Relaxed structures: ZnGePAs

Films of ZnGePAs with (11-20) faces were cut to different thicknesses. Each has the bulk's composition, and bare surfaces. Indices refer to the conventional cell of the ordered crystal (R3m). The in-plane lattice was held at the bulk's, and all atoms relaxed.

The (11-20) surface of ZnGePAs (R3m), 4.0 Å film, relaxed in PBE (GPAW):
8
Lattice="6.8498 -0.0011 0 -2.3253 6.5114 0 0 0 14.996" pbc="T T F"
As 5.563 0.949 6.041
P 0.928 4.202 6.626
Ge 1.365 6.46 7.108
Zn 5.75 3.037 7.3
Zn 4.587 6.292 7.696
Ge 2.528 3.205 7.888
P 2.09 0.946 8.37
As 4.4 4.205 8.955

The (11-20) surface of ZnGePAs (R3m), 6.0 Å film, relaxed in PBE (GPAW):
12
Lattice="6.8498 -0.0011 0 -2.3253 6.5114 0 0 0 16.9921" pbc="T T F"
As 5.684 0.765 6.138
P 1.119 4.114 6.467
Zn -1.002 3.092 6.878
Ge 1.33 6.381 7.002
Zn 6.497 0.169 8.496
P 2.052 0.923 8.496
Ge 2.168 3.404 8.496
As 4.462 4.232 8.496
Ge 1.33 6.381 9.99
Zn -1.002 3.092 10.114
P 1.119 4.114 10.525
As 5.684 0.765 10.854

The (11-20) surface of ZnGePAs (R3m), 8.0 Å film, relaxed in PBE (GPAW):
16
Lattice="6.8498 -0.0011 0 -2.3253 6.5114 0 0 0 18.9881" pbc="T T F"
As 5.669 0.776 5.977
P 1.104 4.1 6.591
Zn -1.028 3.009 6.958
Ge 1.392 6.406 6.967
Zn 6.627 0.088 8.258
P 2.136 0.87 8.474
Ge 2.258 3.347 8.509
As 4.529 4.189 8.599
As 5.691 0.933 10.389
Ge 3.42 0.091 10.479
P 0.973 4.125 10.514
Zn 5.464 3.343 10.73
Ge 2.555 3.151 12.021
Zn -2.191 6.265 12.03
P 2.267 0.845 12.397
As 4.506 4.032 13.011
